Relaxed structures: WGeSi

In WGeSi, one Ge atom in 9 was replaced by Ga, As or In. All runs used one cell of 27 atoms, in which the atoms and the lattice relaxed.

Ga substituting for Ge in WGeSi (I4mm), 1 in 9, relaxed in PBEsol (GPAW):
{"group": "I4mm", "cell": {"a": 9.761, "c": 8.036}, "sites": [["Ga", "2a", 0, 0, 0.0008], ["Ge", "8c", 0.1666, 0.1666, 0.4993], ["Ge", "8d", 0, 0.3319, 0.9986], ["Si", "2a", 0, 0, 0.6763], ["Si", "8c", 0.1655, 0.1655, 0.1705], ["Si", "8d", 0, 0.3337, 0.6704], ["W", "2a", 0, 0, 0.3332], ["W", "8c", 0.1684, 0.1684, 0.8283], ["W", "8d", 0, 0.334, 0.3303]]}

As substituting for Ge in WGeSi (I4mm), 1 in 9, relaxed in PBEsol (GPAW):
{"group": "I4mm", "cell": {"a": 9.772, "c": 8.034}, "sites": [["As", "2a", 0, 0, 0.9978], ["Ge", "8c", 0.1668, 0.1668, 0.4988], ["Ge", "8d", 0, 0.334, 0.9994], ["Si", "2a", 0, 0, 0.6653], ["Si", "8c", 0.1683, 0.1683, 0.1722], ["Si", "8d", 0, 0.3332, 0.6711], ["W", "2a", 0, 0, 0.3282], ["W", "8c", 0.1653, 0.1653, 0.8312], ["W", "8d", 0, 0.3332, 0.3296]]}

In substituting for Ge in WGeSi (I4mm), 1 in 9, relaxed in PBEsol (GPAW):
{"group": "I4mm", "cell": {"a": 9.803, "c": 8.094}, "sites": [["Ge", "8c", 0.1669, 0.1669, 0.4994], ["Ge", "8d", 0, 0.3318, 0.9978], ["In", "2a", 0, 0, 0.0036], ["Si", "2a", 0, 0, 0.6725], ["Si", "8c", 0.1679, 0.1679, 0.1742], ["Si", "8d", 0, 0.3344, 0.6697], ["W", "2a", 0, 0, 0.3405], ["W", "8c", 0.1705, 0.1705, 0.8249], ["W", "8d", 0, 0.3345, 0.3299]]}
